Crystal record: Li8TiGeO8 (Amm2)

This crystal was modelled from Li4GeO4 (Cmcm) by replacing 50% of the Ge by Si in an ordered pattern, then replacing Si by Ti.

Method
VASP relaxed the cell in PBE, with PBE PAW potentials (Li_sv, O, Ti_sv, Ge_d), a 520 eV cutoff, Gaussian smearing of 0.02 eV. That geometry also served for the hybrid PBEsol0 (VASP) and local-orbital PBEsol+U (SIESTA; U = 3 eV on Ti 3d).

Computing times, on virtual CPUs of a shared server
Method | k-points | One run
PBE (VASP) | 4×4×3 | not given
PBEsol+U (SIESTA) | 4×4×3 | 85 s on 4 CPUs
r2SCAN (GPAW) | 4×4×3 | not given
PBEsol0 (VASP) | 2×2×2 | not given
One run is the wall time to compute the 18-atom cell from scratch, at fixed geometry with those k-points, plus any analysis of its bands, orbitals and charges, which differs between methods.

Structure
data_Li8TiGeO8
_symmetry_space_group_name_H-M 'Amm2'
_symmetry_Int_Tables_number 38
_cell_length_a 6.142
_cell_length_b 7.912
_cell_length_c 7.422
_cell_angle_alpha 90
_cell_angle_beta 90
_cell_angle_gamma 90
loop_
_atom_site_label
_atom_site_fract_x
_atom_site_fract_y
_atom_site_fract_z
Li1 0 0.3538 0.2281
Li2 0.5 0.1467 0.2712
Li3 0.2518 0.3392 0.4998
O1 0.5 0.3061 0.0369
O2 0 0.1991 0.4669
O3 0.2569 0 0.7954
O4 0.2487 0 0.2018
Ti1 0 0 0.3397
Ge1 0.5 0 0.6602

Ti has 4 O at 1.84 Å; Ge has 4 O at 1.79 to 1.80 Å.

Stability
At 0 K, the machine-learned potential SevenNet-0 finds no imaginary vibration in a supercell of 72 atoms.

Properties
Band gap (eV): PBE gives 4.46, PBEsol0 gives 6.87, PBEsol+U gives 4.33
Formation energy (eV/atom): PBE gives −2.226
Volume per atom (Å³): PBE gives 10.02
Harmonic-mean electron mass (m_e): PBE gives 0.974, PBEsol+U gives 0.794

In PBE the gap is direct; the valence edge is mainly O p; the conduction edge is mainly O p, Ti d and O s.